Relaxed structures: TaMn2Si

One point defect at a time was put into TaMn2Si: Si vacancy; Ta vacancy. The perfect cell has 32 atoms. Its lattice was held, and the atoms relaxed.

TaMn2Si (Fm-3m), spin-polarized, relaxed in r2SCAN:
{"group": "Fm-3m", "cell": {"a": 5.83}, "sites": [["Mn", "8c", 0.25, 0.25, 0.25], ["Si", "4b", 0, 0, 0.5], ["Ta", "4a", 0, 0, 0]]}

A neutral Si vacancy in TaMn2Si (Fm-3m), 32-atom cell, spin-polarized, relaxed in r2SCAN:
{"group": "Fm-3m", "cell": {"a": 11.66}, "sites": [["Mn", "32f", 0.121, 0.121, 0.379], ["Mn", "32f", 0.1271, 0.1271, 0.1271], ["Si", "4a", 0, 0, 0], ["Si", "24d", 0, 0.25, 0.25], ["Ta", "8c", 0.25, 0.25, 0.25], ["Ta", "24e", 0, 0, 0.245]]}

A neutral Si vacancy in TaMn2Si (Fm-3m), 32-atom cell, spin-polarized, relaxed in PBEsol:
{"group": "Fm-3m", "cell": {"a": 11.617}, "sites": [["Mn", "32f", 0.1253, 0.1253, 0.3747], ["Mn", "32f", 0.1254, 0.1254, 0.1254], ["Si", "4a", 0, 0, 0], ["Si", "24d", 0, 0.25, 0.25], ["Ta", "8c", 0.25, 0.25, 0.25], ["Ta", "24e", 0, 0, 0.2514]]}

A neutral Ta vacancy in TaMn2Si (Fm-3m), 32-atom cell, spin-polarized, relaxed in r2SCAN:
{"group": "Fm-3m", "cell": {"a": 11.66}, "sites": [["Mn", "32f", 0.1173, 0.1173, 0.1173], ["Mn", "32f", 0.1264, 0.1264, 0.3736], ["Si", "8c", 0.25, 0.25, 0.25], ["Si", "24e", 0, 0, 0.2558], ["Ta", "4b", 0, 0, 0.5], ["Ta", "24d", 0, 0.25, 0.25]]}

A neutral Ta vacancy in TaMn2Si (Fm-3m), 32-atom cell, spin-polarized, relaxed in PBEsol:
{"group": "Fm-3m", "cell": {"a": 11.617}, "sites": [["Mn", "32f", 0.1184, 0.1184, 0.1184], ["Mn", "32f", 0.1261, 0.1261, 0.3739], ["Si", "8c", 0.25, 0.25, 0.25], ["Si", "24e", 0, 0, 0.2536], ["Ta", "4b", 0, 0, 0.5], ["Ta", "24d", 0, 0.25, 0.25]]}
